Relaxed structures: PbHgS2

Hydrostatic pressure was applied to PbHgS2. The atoms and the lattice relaxed at each pressure.

PbHgS2 (R3m), unstable to distortion according to a learned potential, relaxed in r2SCAN+D3(BJ) (VASP):
{"group": "R3m", "cell": {"a": 3.966, "c": 20.617}, "sites": [["Hg", "3a", 0, 0, 0.1838], ["Pb", "3a", 0, 0, 0.0142], ["S", "3a", 0, 0, 0.5888], ["S", "3a", 0, 0, 0.7709]]}

PbHgS2 (R3m), unstable to distortion according to a learned potential, relaxed in LDA (CP2K):
{"group": "R3m", "cell": {"a": 3.903, "c": 20.266}, "sites": [["Hg", "3a", 0, 0, 0.1833], ["Pb", "3a", 0, 0, 0.0139], ["S", "3a", 0, 0, 0.5887], ["S", "3a", 0, 0, 0.7718]]}

PbHgS2 (R3m), at 1.5 GPa, relaxed in r2SCAN+D3(BJ) (VASP):
{"group": "R3m", "cell": {"a": 3.932, "c": 20.526}, "sites": [["Hg", "3a", 0, 0, 0.817], ["Pb", "3a", 0, 0, 0.9864], ["S", "3a", 0, 0, 0.2284], ["S", "3a", 0, 0, 0.4105]]}

PbHgS2 (R3m), at 1.5 GPa, relaxed in PBE+D3(BJ) (ABINIT):
{"group": "R3m", "cell": {"a": 3.928, "c": 20.493}, "sites": [["Hg", "3a", 0, 0, 0.1829], ["Pb", "3a", 0, 0, 0.0136], ["S", "3a", 0, 0, 0.5894], ["S", "3a", 0, 0, 0.7718]]}

PbHgS2 (R3m), at 1.5 GPa, relaxed in LDA (CP2K):
{"group": "R3m", "cell": {"a": 3.872, "c": 20.185}, "sites": [["Hg", "3a", 0, 0, 0.1829], ["Pb", "3a", 0, 0, 0.0135], ["S", "3a", 0, 0, 0.5892], ["S", "3a", 0, 0, 0.7721]]}

PbHgS2 (R3m), at 3 GPa, relaxed in r2SCAN+D3(BJ) (VASP):
{"group": "R3m", "cell": {"a": 3.902, "c": 20.443}, "sites": [["Hg", "3a", 0, 0, 0.1827], ["Pb", "3a", 0, 0, 0.0135], ["S", "3a", 0, 0, 0.5898], ["S", "3a", 0, 0, 0.7717]]}

PbHgS2 (R3m), at 3 GPa, relaxed in PBE+D3(BJ) (ABINIT):
{"group": "R3m", "cell": {"a": 3.897, "c": 20.406}, "sites": [["Hg", "3a", 0, 0, 0.1827], ["Pb", "3a", 0, 0, 0.0134], ["S", "3a", 0, 0, 0.5897], ["S", "3a", 0, 0, 0.7719]]}

PbHgS2 (R3m), at 3 GPa, relaxed in LDA (CP2K):
{"group": "R3m", "cell": {"a": 3.842, "c": 20.117}, "sites": [["Hg", "3a", 0, 0, 0.1826], ["Pb", "3a", 0, 0, 0.0133], ["S", "3a", 0, 0, 0.5895], ["S", "3a", 0, 0, 0.7722]]}

PbHgS2 (R3m), at 4.5 GPa, relaxed in r2SCAN+D3(BJ) (VASP):
{"group": "R3m", "cell": {"a": 3.874, "c": 20.368}, "sites": [["Hg", "3a", 0, 0, 0.1826], ["Pb", "3a", 0, 0, 0.0134], ["S", "3a", 0, 0, 0.5899], ["S", "3a", 0, 0, 0.7718]]}

PbHgS2 (R3m), at 4.5 GPa, relaxed in PBE+D3(BJ) (ABINIT):
{"group": "R3m", "cell": {"a": 3.868, "c": 20.331}, "sites": [["Hg", "3a", 0, 0, 0.1826], ["Pb", "3a", 0, 0, 0.0134], ["S", "3a", 0, 0, 0.5898], ["S", "3a", 0, 0, 0.772]]}

PbHgS2 (R3m), at 4.5 GPa, relaxed in LDA (CP2K):
{"group": "R3m", "cell": {"a": 3.814, "c": 20.065}, "sites": [["Hg", "3a", 0, 0, 0.1825], ["Pb", "3a", 0, 0, 0.0132], ["S", "3a", 0, 0, 0.5898], ["S", "3a", 0, 0, 0.7722]]}

PbHgS2 (R3m), at 6 GPa, relaxed in r2SCAN+D3(BJ) (VASP) (doubtful):
{"group": "R3m", "cell": {"a": 3.849, "c": 20.3}, "sites": [["Hg", "3a", 0, 0, 0.1825], ["Pb", "3a", 0, 0, 0.0133], ["S", "3a", 0, 0, 0.59], ["S", "3a", 0, 0, 0.7718]]}

PbHgS2 (R3m), at 6 GPa, relaxed in PBE+D3(BJ) (ABINIT):
{"group": "R3m", "cell": {"a": 3.841, "c": 20.262}, "sites": [["Hg", "3a", 0, 0, 0.8175], ["Pb", "3a", 0, 0, 0.9867], ["S", "3a", 0, 0, 0.228], ["S", "3a", 0, 0, 0.4101]]}

PbHgS2 (R3m), at 6 GPa, relaxed in LDA (CP2K):
{"group": "R3m", "cell": {"a": 3.79, "c": 20.009}, "sites": [["Hg", "3a", 0, 0, 0.1824], ["Pb", "3a", 0, 0, 0.0132], ["S", "3a", 0, 0, 0.5899], ["S", "3a", 0, 0, 0.7722]]}
